Relaxed structures: Sc2Au3Ag

In Sc2Au3Ag, a fraction x of the Ag atoms was replaced by Cu. Every composition used one cell of 12 atoms with 2 of these sites, and the atoms and the lattice relaxed.

Sc2Au3Ag (P4mm), relaxed in SCAN+rVV10 (VASP):
{"group": "P4mm", "cell": {"a": 3.512, "c": 8.684}, "sites": [["Ag", "1b", 0.5, 0.5, 0.6673], ["Au", "1a", 0, 0, 0.1599], ["Au", "1a", 0, 0, 0.8315], ["Au", "1b", 0.5, 0.5, 0.3392], ["Sc", "1a", 0, 0, 0.491], ["Sc", "1b", 0.5, 0.5, 0.0007]]}

Sc2Au3Ag (P4mm), relaxed in HSE06 (our DFT code):
{"group": "P4mm", "cell": {"a": 3.542, "c": 8.82}, "sites": [["Ag", "1b", 0.5, 0.5, 0.6667], ["Au", "1a", 0, 0, 0.1599], ["Au", "1a", 0, 0, 0.8325], ["Au", "1b", 0.5, 0.5, 0.339], ["Sc", "1a", 0, 0, 0.4911], ["Sc", "1b", 0.5, 0.5, 0.0005]]}

Sc4Au6CuAg (I4mm), relaxed in PBEsol (our DFT code):
{"group": "I4mm", "cell": {"a": 4.934, "c": 17.245}, "sites": [["Ag", "2a", 0, 0, 0.8333], ["Au", "2a", 0, 0, 0.1733], ["Au", "2a", 0, 0, 0.6691], ["Au", "4b", 0, 0.5, 0.08], ["Au", "4b", 0, 0.5, 0.413], ["Cu", "2a", 0, 0, 0.3335], ["Sc", "2a", 0, 0, 0.0003], ["Sc", "2a", 0, 0, 0.4972], ["Sc", "4b", 0, 0.5, 0.2484]]}

Sc4Au6CuAg (I4mm), relaxed in SCAN+rVV10 (VASP):
{"group": "I4mm", "cell": {"a": 4.938, "c": 17.197}, "sites": [["Ag", "2a", 0, 0, 0.8334], ["Au", "2a", 0, 0, 0.1737], ["Au", "2a", 0, 0, 0.6692], ["Au", "4b", 0, 0.5, 0.0798], ["Au", "4b", 0, 0.5, 0.413], ["Cu", "2a", 0, 0, 0.3339], ["Sc", "2a", 0, 0, 0.0007], ["Sc", "2a", 0, 0, 0.4976], ["Sc", "4b", 0, 0.5, 0.2477]]}

Sc4Au6CuAg (I4mm), relaxed in HSE06 (our DFT code):
{"group": "I4mm", "cell": {"a": 4.98, "c": 17.472}, "sites": [["Ag", "2a", 0, 0, 0.8333], ["Au", "2a", 0, 0, 0.1732], ["Au", "2a", 0, 0, 0.6693], ["Au", "4b", 0, 0.5, 0.0798], ["Au", "4b", 0, 0.5, 0.4135], ["Cu", "2a", 0, 0, 0.3335], ["Sc", "2a", 0, 0, 0.0004], ["Sc", "2a", 0, 0, 0.4977], ["Sc", "4b", 0, 0.5, 0.2478]]}

Sc2Au3Cu (P4mm), relaxed in r2SCAN (our DFT code):
{"group": "P4mm", "cell": {"a": 3.49, "c": 8.628}, "sites": [["Au", "1a", 0, 0, 0.3476], ["Au", "1b", 0.5, 0.5, 0.1587], ["Au", "1b", 0.5, 0.5, 0.8201], ["Cu", "1a", 0, 0, 0.6677], ["Sc", "1a", 0, 0, 0.9948], ["Sc", "1b", 0.5, 0.5, 0.5007]]}

Sc2Au3Cu (P4mm), relaxed in PBEsol (our DFT code):
{"group": "P4mm", "cell": {"a": 3.459, "c": 8.565}, "sites": [["Au", "1a", 0, 0, 0.1596], ["Au", "1a", 0, 0, 0.8207], ["Au", "1b", 0.5, 0.5, 0.3462], ["Cu", "1b", 0.5, 0.5, 0.6673], ["Sc", "1a", 0, 0, 0.5011], ["Sc", "1b", 0.5, 0.5, 0.9947]]}
